HfSnGe2O8 (P-1)

This crystal was built from HfSn3O8 (C2/m; itself made from SnO2 by substitution) by replacing 66.7% of the Sn by Ge in an ordered pattern.

LDA: plane-wave DFT (VASP), gave the structure
HSE06@PBE: hybrid DFT (GPAW), at the LDA geometry
SevenNet-l3i5: machine-learned potential, relaxed for itself

Computing times, on virtual CPUs of a shared server
Method | k-points | One run
LDA (VASP) | 5×5×5 | not given
SCAN (VASP) | 5×5×5 | not given
HSE06@PBE (GPAW) | 3×3×3 | 3.2 min on 4 CPUs
SevenNet-l3i5 | n/a | 1 s on 1 CPU
One run is the wall time to compute the 12-atom cell from scratch, at fixed geometry with those k-points, plus any analysis of its bands, orbitals and charges, which differs between methods.

Property | Method and value
Band gap (eV) | LDA gives 2.21, HSE06@PBE gives 4.06
Formation energy (eV/atom) | LDA gives −2.493, SevenNet-l3i5 gives −2.050
Volume per atom (Å³) | LDA gives 10.56, SevenNet-l3i5 gives 11.16
Bulk modulus (GPa) | SevenNet-l3i5 gives 194
Harmonic-mean electron mass (m_e) | LDA gives 0.298
Harmonic-mean hole mass (m_e) | LDA gives 1.57

In LDA the gap is direct; the valence edge is mainly O p; the conduction edge is mainly O s, Ge s and Sn s.

At 0 K, SevenNet-l3i5 finds no imaginary vibration in a supercell of 24 atoms. Its LDA energy of mixing from HfSn3O8 and HfGe3O8 in the C2/m structure is +9 meV/atom.

The crystal is triclinic (P-1). Its primitive cell in extended XYZ format, in Å:
12
Lattice="-4.5042 3.0562 -0.0199 -4.5068 -3.0601 -0.0067 0.0132 -0.01 4.5981" pbc="T T T"
O -3.624 1.42 3.629
O -5.374 -1.434 0.943
O -1.327 0.112 3.069
O -3.113 0.087 1.312
O -3.586 -1.429 3.797
O -5.412 1.415 0.775
O -5.884 -0.101 3.259
O -7.671 -0.126 1.502
Ge -2.245 1.523 2.289
Ge -4.505 -0.002 -0.013
Sn -2.247 -1.535 2.296
Hf 0 0 0